Relaxed structures: Si5C3Ge2

Biaxial strain was applied to Si5C3Ge2 in the (001) plane. Positive strain is tensile. Indices refer to the conventional cell of the ordered crystal (Imm2). The atoms and the rest of the lattice relaxed, so that the only stress is the imposed one.

Si5C3Ge2 (Imm2), relaxed in r2SCAN (VASP):
{"group": "Imm2", "cell": {"a": 3.325, "b": 17.01, "c": 4.91}, "sites": [["C", "2b", 0, 0.5, 0.0043], ["C", "4d", 0, 0.2969, 0.9938], ["Ge", "4d", 0, 0.1064, 0.9954], ["Si", "2a", 0, 0, 0.7072], ["Si", "4d", 0, 0.2163, 0.7131], ["Si", "4d", 0, 0.3997, 0.817]]}

Si5C3Ge2 (Imm2), +1% biaxial strain in the (001) plane, relaxed in r2SCAN (VASP):
{"group": "Imm2", "cell": {"a": 3.359, "b": 17.181, "c": 4.87}, "sites": [["C", "2b", 0, 0.5, 0.9961], ["C", "4d", 0, 0.2969, 0.0061], ["Ge", "4d", 0, 0.1064, 0.0042], ["Si", "2a", 0, 0, 0.2922], ["Si", "4d", 0, 0.2161, 0.2859], ["Si", "4d", 0, 0.3997, 0.1846]]}

Si5C3Ge2 (Imm2), +1% biaxial strain in the (001) plane, relaxed in PBEsol (GPAW):
{"group": "Imm2", "cell": {"a": 3.294, "b": 17.297, "c": 4.907}, "sites": [["C", "2b", 0, 0.5, 0.9958], ["C", "4d", 0, 0.296, 0.0077], ["Ge", "4d", 0, 0.1075, 0.009], ["Si", "2a", 0, 0, 0.2924], ["Si", "4d", 0, 0.2176, 0.2909], ["Si", "4d", 0, 0.3993, 0.1733]]}

Si5C3Ge2 (Imm2), +2% biaxial strain in the (001) plane, relaxed in r2SCAN (VASP):
{"group": "Imm2", "cell": {"a": 3.392, "b": 17.352, "c": 4.832}, "sites": [["C", "2a", 0, 0, 0.9963], ["C", "4d", 0, 0.203, 0.0061], ["Ge", "4d", 0, 0.3936, 0.0038], ["Si", "2b", 0, 0.5, 0.2918], ["Si", "4d", 0, 0.1003, 0.186], ["Si", "4d", 0, 0.284, 0.285]]}

Si5C3Ge2 (Imm2), +2% biaxial strain in the (001) plane, relaxed in PBEsol (GPAW):
{"group": "Imm2", "cell": {"a": 3.327, "b": 17.468, "c": 4.87}, "sites": [["C", "2a", 0, 0, 0.0041], ["C", "4d", 0, 0.204, 0.9924], ["Ge", "4d", 0, 0.3927, 0.9909], ["Si", "2b", 0, 0.5, 0.7075], ["Si", "4d", 0, 0.1007, 0.8262], ["Si", "4d", 0, 0.2826, 0.7098]]}

Si5C3Ge2 (Imm2), +3% biaxial strain in the (001) plane, relaxed in r2SCAN (VASP):
{"group": "Imm2", "cell": {"a": 3.425, "b": 17.522, "c": 4.798}, "sites": [["C", "2a", 0, 0, 0.0037], ["C", "4d", 0, 0.203, 0.9938], ["Ge", "4d", 0, 0.3936, 0.9964], ["Si", "2b", 0, 0.5, 0.7086], ["Si", "4d", 0, 0.1003, 0.8131], ["Si", "4d", 0, 0.284, 0.7156]]}

Si5C3Ge2 (Imm2), +3% biaxial strain in the (001) plane, relaxed in PBEsol (GPAW):
{"group": "Imm2", "cell": {"a": 3.359, "b": 17.64, "c": 4.831}, "sites": [["C", "2b", 0, 0.5, 0.0042], ["C", "4d", 0, 0.2961, 0.9924], ["Ge", "4d", 0, 0.1073, 0.9908], ["Si", "2a", 0, 0, 0.7078], ["Si", "4d", 0, 0.2173, 0.7104], ["Si", "4d", 0, 0.3993, 0.8254]]}

Si5C3Ge2 (Imm2), +3% biaxial strain in the (001) plane, other dimensions held, relaxed in r2SCAN (VASP):
{"group": "Imm2", "cell": {"a": 3.425, "b": 17.522, "c": 4.91}, "sites": [["C", "2b", 0, 0.5, 0.9962], ["C", "4d", 0, 0.297, 0.0067], ["Ge", "4d", 0, 0.1062, 0.0028], ["Si", "2a", 0, 0, 0.2912], ["Si", "4d", 0, 0.2157, 0.2839], ["Si", "4d", 0, 0.3997, 0.1878]]}

Si5C3Ge2 (Imm2), +3% biaxial strain in the (001) plane, other dimensions held, relaxed in PBEsol (GPAW):
{"group": "Imm2", "cell": {"a": 3.359, "b": 17.64, "c": 4.948}, "sites": [["C", "2b", 0, 0.5, 0.0045], ["C", "4d", 0, 0.296, 0.9921], ["Ge", "4d", 0, 0.107, 0.9917], ["Si", "2a", 0, 0, 0.7074], ["Si", "4d", 0, 0.2171, 0.7109], ["Si", "4d", 0, 0.3992, 0.8243]]}
